Trigonal RbLiSnCl6 from first principles

The starting structure is a calculated one from the Alexandria database (agm005088979).

Method
HSE06: hybrid DFT (VASP), gave the structure
r2SCAN: meta-GGA DFT (VASP), relaxed for itself
SevenNet-l3i5+D3(BJ): machine-learned potential, relaxed for itself

Computing times, on virtual CPUs of a shared AMD EPYC server
Method | k-points | One run
HSE06 (VASP) | 3×3×2 | 4.8 min on 4 CPUs
r2SCAN (VASP) | 5×5×4 | 4.2 min on 1 CPU
SCAN (VASP) | 5×5×4 | 7.1 min on 1 CPU
r2SCAN50 (VASP) | 3×3×2 | 1.7 min on 16 CPUs
HSE06+BSE (VASP) | 4×4×3 | 21 min on 16 CPUs
SevenNet-l3i5+D3(BJ) | n/a | under 1 s on 1 CPU
One run is the wall time to compute the 9-atom cell from scratch, at fixed geometry with those k-points, plus any analysis of its bands, orbitals and charges, which differs between methods. Semilocal runs correct the energies, forces and stresses of HSE06 (VASP) for a coarse k-mesh, and a single run's time leaves them out. The time of a method with +BSE in its name includes its semilocal bands and screening, but not the run whose gap it borrows.

The HSE06 k-mesh is coarse, which can put its gap about 0.05 eV off.

Structure
The crystal is trigonal (P312). Its primitive cell in POSCAR format:
RbLiSnCl6
1.0
6.5801 0 0
-3.2901 5.6985 0
0 0 7.3555
Li Cl Rb Sn
1 6 1 1
Direct
0.3333 0.6667 0.5
0.3775 0.0162 0.6913
0.9838 0.3614 0.6913
0.6387 0.6225 0.6913
0.9838 0.6225 0.3087
0.6387 0.0162 0.3087
0.3775 0.3614 0.3087
0 0 0
0.6667 0.3333 0.5

Rb has 6 Cl at 3.33 Å; Li has 6 Cl at 2.59 Å; Sn has 6 Cl at 2.45 Å.

Properties
Property | Method and value
Band gap (eV) | HSE06 gives 4.52, r2SCAN gives 3.59
Formation energy (eV/atom) | HSE06 gives −1.491, r2SCAN gives −1.630, SevenNet-l3i5+D3(BJ) gives −1.545
Volume per atom (Å³) | HSE06 gives 30.65, r2SCAN gives 29.93, SevenNet-l3i5+D3(BJ) gives 29.00
Bulk modulus (GPa) | SevenNet-l3i5+D3(BJ) gives 16
Harmonic-mean electron mass (m_e) | r2SCAN gives 1.109

In HSE06 the gap is nearly direct; the conduction edge is mainly Sn s and Cl p. r2SCAN50 typically makes a semiconductor's gap 2.2 eV too wide. The hybrid r2SCAN50 in the program VASP disagrees on the band gap, giving 7.52 eV. TASK in the program GPAW has no result, as it didn't converge within the allowed steps. Excitons were added by the Bethe-Salpeter equation (HSE06+BSE, in VASP), on r2SCAN bands moved rigidly to the gap of HSE06. In tests, such excitons' binding energies lay 10 to 90% above those of published calculations. The ions are held still. In a polar crystal their screening weakens the real binding, at times severalfold if it is well under 1 eV. HSE06's gap is often 1 to 3 eV too narrow in a wide-gap crystal, and about 1 eV in a thin film, which puts the excitons too low by as much, and an index up to 15% too high. In HSE06+BSE, the lowest direct exciton's binding energy is 2.21 eV and the lowest bright exciton's energy is 2.92 eV. The binding energy counts from the smallest direct gap, and that exciton is dark or weak.

Stability
At 0 K, SevenNet-l3i5+D3(BJ) finds no imaginary vibration in a supercell of 72 atoms.